Relaxed structures: Y6Ge2BiTe3

One point defect at a time was put into Y6Ge2BiTe3: Bi-on-Ge antisite; Y vacancy (next to 3 Ge and 3 Te); Bi-on-Te antisite (site 1 of 2). The perfect cell has 36 atoms. Its lattice was held, and the atoms relaxed.

Y6Ge2BiTe3 (C2/m), relaxed in r2SCAN:
{"group": "C2/m", "cell": {"a": 18.912, "b": 4.303, "c": 8.717, "beta": 103.7}, "sites": [["Bi", "2a", 0, 0, 0], ["Ge", "4i", 0.168, 0.5, 0.336], ["Te", "2c", 0, 0, 0.5], ["Te", "4i", 0.163, 0.5, 0.834], ["Y", "4i", 0.0121, 0.5, 0.2545], ["Y", "4i", 0.169, 0, 0.112], ["Y", "4i", 0.1746, 0, 0.567]]}

Y6Ge2BiTe3 (started in C2/m), relaxed in PBEsol (doubtful: it relaxed to a cell whose proportions differ from the given one's by over 8%):
{"group": "P-1", "cell": {"a": 4.245, "b": 8.586, "c": 9.55, "alpha": 76.84, "beta": 77.16, "gamma": 90.0}, "sites": [["Bi", "1a", 0, 0, 0], ["Ge", "2i", 0.3317, 0.6637, 0.3366], ["Te", "1c", 0, 0.5, 0], ["Te", "2i", 0.3377, 0.1659, 0.3246], ["Y", "2i", 0.1695, 0.1103, 0.6609], ["Y", "2i", 0.1734, 0.5687, 0.6528], ["Y", "2i", 0.4884, 0.7444, 0.0232]]}

A neutral Bi-on-Ge antisite in Y6Ge2BiTe3 (C2/m), 36-atom cell, relaxed in r2SCAN:
36
Lattice="-2.0516 4.3035 8.4722 -9.4562 6.4552 0.0136 -9.4562 -6.4552 0.0136" pbc="T T T"
Bi -9.443 2.149 0.015
Y -6.508 -2.14 0.961
Y -15.955 -0.005 0.976
Y -6.493 2.136 0.953
Te -3.414 2.123 1.361
Te -12.882 4.296 1.43
Te -12.891 0.041 1.48
Y -9.752 -4.298 2.166
Y -9.744 0.004 2.179
Y -9.748 4.292 2.167
Ge -6.976 0 2.853
Ge -16.432 2.156 2.867
Ge -6.97 4.297 2.851
Y -13.646 -2.287 3.598
Y -13.657 2.281 3.628
Y -4.208 0.002 3.663
Te -10.493 -2.153 4.248
Te -10.527 6.455 4.224
Te -10.489 2.154 4.254
Y -7.324 2.142 4.803
Y -16.783 4.313 4.82
Y -7.448 6.455 4.753
Ge -4.539 2.135 5.623
Ge -14.001 4.322 5.649
Bi -13.973 0 5.665
Y -11.21 4.314 6.324
Y -11.209 8.599 6.324
Y -10.997 0.001 6.39
Te -8.02 0 7.1
Te -17.541 2.15 7.083
Te -8.085 4.3 7.064
Y -14.444 6.457 7.547
Y -14.504 2.317 7.641
Y -5.041 4.15 7.601
Bi -11.519 2.161 8.483
Bi -2.056 4.298 8.469

A neutral Bi-on-Ge antisite in Y6Ge2BiTe3 (C2/m), 36-atom cell, relaxed in PBEsol (doubtful: it relaxed to a cell whose proportions differ from the given one's by over 8%):
36
Lattice="-2.0065 4.2447 8.3479 -9.3109 6.3671 -0.0018 -9.3109 -6.3671 -0.0018" pbc="T T T"
Bi -9.292 2.12 0
Y -6.391 -2.114 0.921
Y -15.696 -0.003 0.923
Y -6.375 2.107 0.916
Te -3.343 2.089 1.327
Te -12.68 0.049 1.448
Te -12.669 4.236 1.391
Y -9.608 -4.24 2.127
Y -9.603 0.003 2.139
Y -9.609 4.234 2.127
Ge -6.861 -0.001 2.801
Ge -16.17 2.127 2.803
Ge -6.855 4.238 2.801
Y -13.409 -2.252 3.512
Y -4.118 0 3.585
Y -13.421 2.248 3.552
Te -10.367 6.367 4.143
Te -10.327 -2.124 4.169
Te -10.323 2.125 4.175
Y -7.225 2.111 4.736
Y -16.539 4.255 4.74
Y -7.345 6.367 4.69
Ge -4.465 2.102 5.53
Ge -13.782 4.268 5.546
Bi -13.755 0 5.563
Y -11.019 4.257 6.206
Y -11.017 8.481 6.205
Y -10.81 0.001 6.269
Te -7.963 4.241 6.949
Te -7.886 0 6.988
Te -17.274 2.12 6.954
Y -14.217 6.371 7.437
Y -14.284 2.283 7.523
Y -4.965 4.093 7.491
Bi -11.329 2.131 8.342
Bi -2.011 4.239 8.343

A neutral Y vacancy (next to 3 Ge and 3 Te) in Y6Ge2BiTe3 (C2/m), 36-atom cell, relaxed in r2SCAN:
35
Lattice="-2.0516 4.3035 8.4722 -9.4562 6.4552 0.0136 -9.4562 -6.4552 0.0136" pbc="T T T"
Bi -9.488 -2.153 0.021
Bi -0.015 -0.004 0.01
Bi -9.478 2.16 0.024
Y -6.477 -2.136 0.911
Y -6.47 2.152 0.892
Y -15.96 -0.022 1.003
Te -12.877 -0.004 1.431
Te -3.417 2.154 1.415
Te -12.863 4.303 1.426
Y -9.694 -4.322 2.197
Y -9.734 -0.002 2.166
Y -9.703 4.326 2.208
Ge -16.415 2.202 2.825
Ge -6.96 4.24 2.82
Ge -6.971 0.007 2.853
Y -13.691 -2.117 3.699
Y -4.173 -0.003 3.671
Y -13.689 2.117 3.69
Te -10.485 -2.154 4.244
Te -10.481 2.154 4.25
Te -10.525 6.457 4.263
Y -7.321 2.183 4.802
Y -16.776 4.267 4.813
Ge -4.533 2.157 5.639
Ge -13.996 4.297 5.647
Ge -13.934 -0.002 5.655
Y -11.2 -0.001 6.343
Y -11.183 4.313 6.346
Y -11.178 8.6 6.338
Te -8.072 -0.01 7.056
Te -17.562 2.208 7.122
Te -8.1 4.274 7.094
Y -14.516 2.102 7.51
Y -5.051 4.349 7.508
Y -14.486 6.458 7.549

A neutral Y vacancy (next to 3 Ge and 3 Te) in Y6Ge2BiTe3 (C2/m), 36-atom cell, relaxed in PBEsol (doubtful: it relaxed to a cell whose proportions differ from the given one's by over 8%):
35
Lattice="-2.0065 4.2447 8.3479 -9.3109 6.3671 -0.0018 -9.3109 -6.3671 -0.0018" pbc="T T T"
Bi -9.333 -2.13 0.003
Bi -0.013 0 0
Bi -9.327 2.132 0.013
Y -6.368 -2.119 0.885
Y -15.689 -0.022 0.913
Y -6.361 2.133 0.868
Te -12.662 -0.003 1.381
Te -3.35 2.122 1.389
Te -12.657 4.25 1.381
Y -9.597 -0.003 2.129
Y -9.587 -4.264 2.152
Y -9.59 4.267 2.158
Ge -6.844 0.006 2.805
Ge -16.157 2.129 2.799
Ge -6.849 4.228 2.81
Y -13.421 -2.109 3.596
Y -4.065 0 3.603
Y -13.417 2.111 3.59
Te -10.314 -2.124 4.17
Te -10.312 2.125 4.175
Te -10.297 6.368 4.203
Y -16.534 4.225 4.749
Y -7.224 2.141 4.752
Ge -13.789 0.001 5.521
Ge -4.462 2.126 5.547
Ge -13.774 4.242 5.541
Y -11.039 0 6.208
Y -10.996 4.255 6.228
Y -10.994 8.482 6.218
Te -7.972 -0.008 6.947
Te -17.283 2.141 6.962
Te -7.972 4.229 6.983
Y -14.288 2.097 7.407
Y -4.971 4.272 7.414
Y -14.261 6.369 7.43

A neutral Bi-on-Te antisite (site 1 of 2) in Y6Ge2BiTe3 (C2/m), 36-atom cell, relaxed in r2SCAN:
{"group": "P-1", "cell": {"a": 9.722, "b": 11.446, "c": 11.449, "alpha": 64.7, "beta": 85.74, "gamma": 64.89}, "sites": [["Bi", "1b", 0, 0, 0.5], ["Bi", "1c", 0, 0.5, 0], ["Bi", "2i", 0.3343, 0.1668, 0.333], ["Ge", "2i", 0.111, 0.0536, 0.1098], ["Ge", "2i", 0.2225, 0.6135, 0.2229], ["Ge", "2i", 0.4451, 0.7195, 0.4438], ["Te", "2i", 0.1074, 0.5575, 0.6152], ["Te", "2i", 0.2273, 0.1076, 0.7193], ["Te", "2i", 0.3339, 0.6658, 0.8341], ["Te", "2i", 0.4408, 0.2259, 0.9483], ["Y", "2i", 0.0088, 0.2358, 0.2415], ["Y", "2i", 0.0947, 0.2939, 0.8681], ["Y", "2i", 0.1282, 0.8045, 0.3494], ["Y", "2i", 0.203, 0.864, 0.9857], ["Y", "2i", 0.2389, 0.3725, 0.4654], ["Y", "2i", 0.3238, 0.4303, 0.0943], ["Y", "2i", 0.34, 0.9044, 0.5727], ["Y", "2i", 0.4279, 0.9605, 0.2015], ["Y", "2i", 0.4634, 0.4696, 0.6808]]}

A neutral Bi-on-Te antisite (site 1 of 2) in Y6Ge2BiTe3 (C2/m), 36-atom cell, relaxed in PBEsol (doubtful: it relaxed to a cell whose proportions differ from the given one's by over 8%):
{"group": "P-1", "cell": {"a": 9.578, "b": 11.28, "c": 11.28, "alpha": 111.27, "beta": 94.44, "gamma": 115.02}, "sites": [["Bi", "1a", 0, 0, 0], ["Bi", "1h", 0.5, 0.5, 0.5], ["Bi", "2i", 0.0005, 0.667, 0.667], ["Ge", "2i", 0.3355, 0.4467, 0.1096], ["Ge", "2i", 0.3356, 0.7808, 0.4436], ["Ge", "2i", 0.3362, 0.1137, 0.7771], ["Te", "2i", 0.1653, 0.0587, 0.3843], ["Te", "2i", 0.1654, 0.393, 0.7184], ["Te", "2i", 0.1666, 0.7266, 0.0511], ["Te", "2i", 0.4998, 0.1661, 0.1662], ["Y", "2i", 0.1096, 0.8725, 0.5335], ["Y", "2i", 0.1096, 0.2061, 0.8669], ["Y", "2i", 0.1098, 0.5394, 0.2003], ["Y", "2i", 0.2554, 0.93, 0.9068], ["Y", "2i", 0.2555, 0.5959, 0.574], ["Y", "2i", 0.2557, 0.263, 0.2412], ["Y", "2i", 0.431, 0.3041, 0.6498], ["Y", "2i", 0.4312, 0.6364, 0.984], ["Y", "2i", 0.4312, 0.9701, 0.3176]]}
